Relaxed structures: GaP

Films of GaP with (110) faces were cut to different thicknesses. Each has the bulk's composition, and bare surfaces. The in-plane lattice was held at the bulk's, and all atoms relaxed.

The (110) surface of GaP (F-43m), 11.5 Å film, relaxed in PBEsol (ABINIT):
12
Lattice="5.4431 0 0 0 3.8488 0 0 0 22.6085" pbc="T T F"
P 4.146 0 6.281
Ga 3.02 1.924 6.924
Ga 5.341 0 8.33
P 1.259 1.924 8.439
P 4.008 0 10.306
Ga 2.637 1.924 10.379
Ga 5.359 0 12.23
P 1.286 1.924 12.302
P 3.981 0 14.169
Ga 2.619 1.924 14.278
Ga 0.299 0 15.684
P 1.425 1.924 16.327
